Relaxed structures: Si2CGe

Films of Si2CGe with (100) faces were cut to different thicknesses. Each has the bulk's composition, and bare surfaces. Indices refer to the conventional cell of the ordered crystal (Pmn21). The in-plane lattice was held at the bulk's, and all atoms relaxed.

Si2CGe (Pmn21), relaxed in PBE:
{"group": "Pmn2_1", "cell": {"a": 3.341, "b": 6.399, "c": 5.622}, "sites": [["C", "2a", 0, 0.4423, 0.6187], ["Ge", "2a", 0, 0.0964, 0.1261], ["Si", "2a", 0, 0.1506, 0.5351], ["Si", "2a", 0, 0.4463, 0.9701]]}

The (100) surface of Si2CGe (Pmn21), 6.7 Å film, relaxed in PBE:
16
Lattice="6.3989 0 0 0 5.6217 0 0 0 18.0122" pbc="T T F"
Ge 0.443 0.592 5.77
Si 0.971 2.761 6.583
Si 2.434 5.402 6.941
C 2.539 3.614 6.962
Si 5.531 0.317 7.935
C 3.615 0.718 8.105
Ge 5.786 3.581 8.143
Si 3.512 2.692 8.254
Si 2.887 5.503 9.758
Ge 0.613 0.77 9.869
C 2.784 3.529 9.907
Si 0.868 3.128 10.077
C 3.86 0.804 11.05
Si 3.965 2.591 11.071
Si 5.428 5.571 11.429
Ge 5.956 3.403 12.242

The (100) surface of Si2CGe (Pmn21), 8.4 Å film, relaxed in PBE:
20
Lattice="6.3989 0 0 0 5.6217 0 0 0 19.6829" pbc="T T F"
Ge 0.546 0.581 5.756
Si 1.08 2.769 6.515
C 2.646 3.611 6.932
Si 2.505 5.393 7
Si 5.604 0.306 7.907
Ge 5.834 3.573 8.001
C 3.688 0.714 8.207
Si 3.601 2.687 8.242
Ge 0.604 0.72 9.841
Si 0.989 3.057 9.841
C 2.891 3.48 9.841
Si 2.963 5.476 9.841
Si 3.601 2.687 11.441
C 3.688 0.714 11.475
Ge 5.834 3.573 11.682
Si 5.604 0.306 11.775
Si 2.505 5.393 12.683
C 2.646 3.611 12.751
Si 1.08 2.769 13.167
Ge 0.546 0.581 13.927

The (100) surface of Si2CGe (Pmn21), 10.0 Å film, relaxed in PBE:
24
Lattice="6.3989 0 0 0 5.6217 0 0 0 21.3537" pbc="T T F"
Ge 0.472 0.59 5.742
Si 0.996 2.775 6.532
C 2.55 3.611 7.013
Si 2.397 5.394 7.039
Si 5.488 0.304 7.853
Ge 5.731 3.582 7.976
C 3.599 0.713 8.224
Si 3.521 2.68 8.302
Ge 0.55 0.696 9.727
Si 0.91 3.027 9.769
Si 2.869 5.469 9.845
C 2.804 3.484 9.924
C 3.595 0.673 11.43
Si 3.53 2.658 11.508
Si 5.489 0.216 11.584
Ge 5.849 3.506 11.626
C 2.8 3.523 13.13
Si 2.878 5.491 13.051
Ge 0.668 0.771 13.378
Si 0.911 3.115 13.501
C 3.849 0.8 14.341
Si 4.002 2.583 14.314
Si 5.403 5.586 14.821
Ge 5.927 3.401 15.611

The (100) surface of Si2CGe (Pmn21), 11.7 Å film, relaxed in PBE:
28
Lattice="6.3989 0 0 0 5.6217 0 0 0 23.0244" pbc="T T F"
Ge 0.554 0.59 5.707
Si 1.072 2.778 6.506
C 2.62 3.617 7.014
Si 2.464 5.402 7.051
Si 5.55 0.313 7.816
Ge 5.791 3.587 7.935
C 3.662 0.714 8.263
Si 3.585 2.684 8.309
Ge 0.607 0.695 9.682
Si 0.99 3.02 9.706
C 2.869 3.476 9.931
Si 2.923 5.463 9.887
Si 5.547 0.191 11.512
C 3.648 0.668 11.512
Si 3.599 2.65 11.512
Ge 5.886 3.488 11.512
C 2.869 3.476 13.094
Si 2.923 5.463 13.138
Ge 0.607 0.695 13.343
Si 0.99 3.02 13.318
Si 3.585 2.684 14.716
C 3.662 0.714 14.761
Ge 5.791 3.587 15.089
Si 5.55 0.313 15.208
C 2.62 3.617 16.01
Si 2.464 5.402 15.973
Si 1.072 2.778 16.518
Ge 0.554 0.59 17.318
